Relaxed structures: NbPd2

Films of NbPd2 with (010) faces were cut to different thicknesses. Each has the bulk's composition, and bare surfaces. The in-plane lattice was held at the bulk's, and all atoms relaxed.

The (010) surface of NbPd2 (Immm), 5.9 Å film, relaxed in r2SCAN:
9
Lattice="8.4145 0 0 0 2.827 0 0 0 16.9137" pbc="T T F"
Pd 1.424 1.414 6.483
Pd 6.991 1.414 6.483
Nb 4.207 1.414 6.623
Nb 0 0 8.457
Pd 2.786 0 8.457
Pd 5.629 0 8.457
Nb 4.207 1.414 10.291
Pd 1.424 1.414 10.43
Pd 6.991 1.414 10.43

The (010) surface of NbPd2 (Immm), 5.9 Å film, relaxed in PBEsol:
9
Lattice="8.3488 0 0 0 2.8007 0 0 0 16.9137" pbc="T T F"
Pd 1.419 1.4 6.504
Pd 6.93 1.4 6.504
Nb 4.174 1.4 6.618
Nb 0 0 8.457
Pd 2.777 0 8.457
Pd 5.572 0 8.457
Nb 4.174 1.4 10.296
Pd 1.419 1.4 10.409
Pd 6.93 1.4 10.409

The (010) surface of NbPd2 (Immm), 7.8 Å film, relaxed in r2SCAN:
12
Lattice="8.4145 0 0 0 2.827 0 0 0 18.8705" pbc="T T F"
Pd 1.47 1.414 6.462
Pd 6.945 1.414 6.462
Nb 4.207 1.414 6.644
Nb 0 0 8.387
Pd 2.82 0 8.479
Pd 5.595 0 8.479
Pd 1.388 1.414 10.391
Pd 7.027 1.414 10.391
Nb 4.207 1.414 10.484
Nb 0 0 12.227
Pd 2.738 0 12.408
Pd 5.677 0 12.408

The (010) surface of NbPd2 (Immm), 7.8 Å film, relaxed in PBEsol:
12
Lattice="8.3488 0 0 0 2.8007 0 0 0 18.8705" pbc="T T F"
Pd 1.458 1.4 6.484
Pd 6.891 1.4 6.484
Nb 4.174 1.4 6.648
Nb 0 0 8.391
Pd 2.8 0 8.484
Pd 5.549 0 8.484
Pd 1.375 1.4 10.387
Pd 6.974 1.4 10.387
Nb 4.174 1.4 10.479
Nb 0 0 12.222
Pd 2.717 0 12.387
Pd 5.632 0 12.387

The (010) surface of NbPd2 (Immm), 9.8 Å film, relaxed in r2SCAN:
15
Lattice="8.4145 0 0 0 2.827 0 0 0 20.8274" pbc="T T F"
Pd 1.461 1.414 6.462
Pd 6.954 1.414 6.462
Nb 4.207 1.414 6.634
Nb 0 0 8.398
Pd 2.803 0 8.469
Pd 5.611 0 8.469
Pd 1.378 1.414 10.414
Nb 4.207 1.414 10.414
Pd 7.037 1.414 10.414
Nb 0 0 12.43
Pd 2.803 0 12.358
Pd 5.611 0 12.358
Nb 4.207 1.414 14.194
Pd 1.461 1.414 14.366
Pd 6.954 1.414 14.366

The (010) surface of NbPd2 (Immm), 9.8 Å film, relaxed in PBEsol:
15
Lattice="8.3488 0 0 0 2.8007 0 0 0 20.8274" pbc="T T F"
Pd 1.449 1.4 6.485
Pd 6.9 1.4 6.485
Nb 4.174 1.4 6.638
Nb 0 0 8.405
Pd 2.785 0 8.476
Pd 5.564 0 8.476
Pd 1.367 1.4 10.414
Nb 4.174 1.4 10.414
Pd 6.982 1.4 10.414
Nb 0 0 12.422
Pd 2.785 0 12.352
Pd 5.564 0 12.352
Nb 4.174 1.4 14.189
Pd 1.449 1.4 14.342
Pd 6.9 1.4 14.342

The (010) surface of NbPd2 (Immm), 11.7 Å film, relaxed in r2SCAN:
18
Lattice="8.4145 0 0 0 2.827 0 0 0 22.7842" pbc="T T F"
Pd 1.462 1.414 6.468
Pd 6.953 1.414 6.468
Nb 4.207 1.414 6.625
Nb 0 0 8.399
Pd 2.808 0 8.467
Pd 5.606 0 8.467
Pd 1.395 1.414 10.405
Nb 4.207 1.414 10.432
Pd 7.02 1.414 10.405
Nb 0 0 12.352
Pd 2.812 0 12.379
Pd 5.602 0 12.379
Pd 1.399 1.414 14.317
Pd 7.016 1.414 14.317
Nb 4.207 1.414 14.385
Nb 0 0 16.16
Pd 2.745 0 16.316
Pd 5.669 0 16.316

The (010) surface of NbPd2 (Immm), 11.7 Å film, relaxed in PBEsol:
18
Lattice="8.3488 0 0 0 2.8007 0 0 0 22.7842" pbc="T T F"
Pd 1.45 1.4 6.494
Pd 6.898 1.4 6.494
Nb 4.174 1.4 6.633
Nb 0 0 8.41
Pd 2.79 0 8.477
Pd 5.559 0 8.477
Pd 1.384 1.4 10.408
Nb 4.174 1.4 10.435
Pd 6.965 1.4 10.408
Nb 0 0 12.349
Pd 2.791 0 12.376
Pd 5.558 0 12.376
Pd 1.385 1.4 14.307
Pd 6.964 1.4 14.307
Nb 4.174 1.4 14.374
Nb 0 0 16.151
Pd 2.724 0 16.29
Pd 5.625 0 16.29
